Trigonal Ti3NiO6 from first principles

The starting structure is that of MnNiO3 (R-3), with half of the Ni replaced by Ti and Mn replaced by Ti in one ordered arrangement.

Method
The geometry is from PBE (VASP, 520 eV cutoff) under symmetry constraints. Values from the machine-learned potential PET-OMat-S follow a separate relaxation.

Computing times, on virtual CPUs of a shared server
Method | k-points | One run
PBE (VASP) | 6×6×6 | not given
r2SCAN (Quantum ESPRESSO) | 6×6×6 | 53 min on 4 CPUs
PET-OMat-S | n/a | under 1 s on 1 CPU
One run is the wall time to compute the 10-atom cell from scratch, at fixed geometry with those k-points, plus any analysis of its bands, orbitals and charges, which differs between methods.

The properties listed below are for a state with no moment on Ni.

Structure
data_Ti3NiO6
_symmetry_space_group_name_H-M 'R3'
_symmetry_Int_Tables_number 146
_cell_length_a 5.053
_cell_length_b 5.053
_cell_length_c 14.167
_cell_angle_alpha 90
_cell_angle_beta 90
_cell_angle_gamma 120
loop_
_atom_site_label
_atom_site_fract_x
_atom_site_fract_y
_atom_site_fract_z
O1 0.315 0.2885 0.2497
O2 0.3443 0.005 0.0896
Ti1 0 0 0.1478
Ti2 0 0 0.8484
Ti3 0 0 0.3462
Ni1 0 0 0.6397

Ti has 6 O at 1.91 to 2.10 Å; Ni has 6 O at 2.03 to 2.33 Å.

Properties
Property | PBE | PET-OMat-S
Formation energy (eV/atom) | −2.525 | n/a
Bulk modulus (GPa) | 191 | 198
Shear modulus (GPa) | 32 | 70

Stability
At 0 K, PBE finds no imaginary vibration at the zone centre.